Relaxed structures: WMoRu2Co4

Biaxial strain was applied to WMoRu2Co4 in the (001) plane. Positive strain is tensile. Indices refer to the conventional cell of the ordered crystal (Amm2). On the hexagonal axes of the simpler crystal in which Co and Ru aren't told apart, (001) is of the type {10-10}. The atoms and the rest of the lattice relaxed, so that the only stress is the imposed one.

WMoRu2Co4 (Amm2), relaxed in BLYP (Quantum ESPRESSO):
{"group": "Amm2", "cell": {"a": 4.225, "b": 5.314, "c": 9.203}, "sites": [["Co", "4d", 0, 0.2487, 0.0785], ["Co", "4e", 0.5, 0.2496, 0.9209], ["Mo", "2a", 0, 0, 0.3382], ["Ru", "2a", 0, 0, 0.8384], ["Ru", "2b", 0.5, 0, 0.1624], ["W", "2b", 0.5, 0, 0.6622]]}

WMoRu2Co4 (Amm2), +1% biaxial strain in the (001) plane, relaxed in PBEsol (VASP):
{"group": "Amm2", "cell": {"a": 4.18, "b": 5.233, "c": 8.917}, "sites": [["Co", "4d", 0, 0.2472, 0.0797], ["Co", "4e", 0.5, 0.2483, 0.9197], ["Mo", "2a", 0, 0, 0.3376], ["Ru", "2a", 0, 0, 0.8392], ["Ru", "2b", 0.5, 0, 0.1618], ["W", "2b", 0.5, 0, 0.6627]]}

WMoRu2Co4 (Amm2), +2% biaxial strain in the (001) plane, relaxed in PBEsol (VASP):
{"group": "Amm2", "cell": {"a": 4.221, "b": 5.285, "c": 8.858}, "sites": [["Co", "4d", 0, 0.2472, 0.0801], ["Co", "4e", 0.5, 0.2482, 0.9193], ["Mo", "2a", 0, 0, 0.3375], ["Ru", "2a", 0, 0, 0.8393], ["Ru", "2b", 0.5, 0, 0.1616], ["W", "2b", 0.5, 0, 0.6628]]}

WMoRu2Co4 (Amm2), +3% biaxial strain in the (001) plane, relaxed in PBEsol (VASP):
{"group": "Amm2", "cell": {"a": 4.263, "b": 5.337, "c": 8.8}, "sites": [["Co", "4d", 0, 0.2471, 0.0806], ["Co", "4e", 0.5, 0.248, 0.9189], ["Mo", "2a", 0, 0, 0.3375], ["Ru", "2a", 0, 0, 0.8394], ["Ru", "2b", 0.5, 0, 0.1614], ["W", "2b", 0.5, 0, 0.6628]]}

WMoRu2Co4 (Amm2), +3% biaxial strain in the (001) plane, relaxed in BLYP (Quantum ESPRESSO):
{"group": "Amm2", "cell": {"a": 4.352, "b": 5.474, "c": 9.011}, "sites": [["Co", "4d", 0, 0.2495, 0.0795], ["Co", "4e", 0.5, 0.2499, 0.42], ["Mo", "2a", 0, 0, 0.3375], ["Ru", "2a", 0, 0, 0.8389], ["Ru", "2b", 0.5, 0, 0.1617], ["W", "2b", 0.5, 0, 0.6629]]}

WMoRu2Co4 (Amm2), +3% biaxial strain in the (001) plane, other dimensions held, relaxed in PBEsol (VASP):
{"group": "Amm2", "cell": {"a": 4.263, "b": 5.337, "c": 8.979}, "sites": [["Co", "4d", 0, 0.2473, 0.0798], ["Co", "4e", 0.5, 0.2482, 0.9197], ["Mo", "2a", 0, 0, 0.3372], ["Ru", "2a", 0, 0, 0.8389], ["Ru", "2b", 0.5, 0, 0.1618], ["W", "2b", 0.5, 0, 0.6631]]}
